Crystal record: Hf3Zr3PtSb2 (P-62m)

Hf3Zr3PtSb2 was modelled from Hf3Zr3PdSb2 (P-62m) by replacing Pd by Pt.

Method
Structure relaxed by r2SCAN in the program VASP. Also run on that structure: the hybrid HSE06 (VASP). Relaxed separately: PBEsol (VASP) and the machine-learned potential PET-OMat-S.

Computing times, on virtual CPUs of a shared Intel Xeon server
Method | k-points | One run
r2SCAN (VASP) | 5×5×9 | not given
r2SCAN (GPAW) | 5×5×9 | 21 min on 8 CPUs
PBEsol (VASP) | 5×5×9 | not given
TPSS (VASP) | 5×5×9 | not given
mBEEF (VASP) | 5×5×9 | not given
HSE06 (VASP) | 6×6×8 | not given
PET-OMat-S | n/a | under 1 s on 1 CPU
One run is the wall time to compute the 9-atom cell from scratch, at fixed geometry with those k-points, plus any analysis of its bands, orbitals and charges, which differs between methods. HSE06 (VASP) takes its exact exchange from every second k-point along each axis.

HSE06 tends to make a metal's bands too wide and its moments too large, so a GGA is often nearer to measurement. The density of states is a broadened average over interpolated bands, and can be 20% or more from the value at the Fermi level itself.

Structure
The crystal is hexagonal (P-62m). Its primitive cell in JSON:
{"lattice_angstrom": [[-3.8931, 6.7431, 0.0], [-3.8931, -6.7431, 0.0], [0.0, 0.0, 3.6932]], "species": ["Zr", "Zr", "Zr", "Pt", "Sb", "Sb", "Hf", "Hf", "Hf"], "fractional": [[0.0, 0.4054, 0.5], [0.4054, 0.0, 0.5], [0.5946, 0.5946, 0.5], [0.0, 0.0, 0.5], [0.6667, 0.3333, 0.0], [0.3333, 0.6667, 0.0], [0.0, 0.7517, 0.0], [0.7517, 0.0, 0.0], [0.2483, 0.2483, 0.0]]}

Properties
Property | r2SCAN | HSE06 | PBEsol | PET-OMat-S
Formation energy (eV/atom) | −0.809 | n/a | −0.764 | −0.682
Volume per atom (Å³) | 21.55 | n/a | 21.00 | 21.76
Bulk modulus (GPa) | n/a | n/a | n/a | 119
Density of states at E_F (states/eV per atom) | 0.56 | 0.40 | 0.60 | n/a

It has no band gap in r2SCAN, and the states at the Fermi level are mainly Zr d and Hf d. It has none in HSE06 either.

Stability
At 0 K, PET-OMat-S finds no imaginary vibration in a supercell of 18 atoms.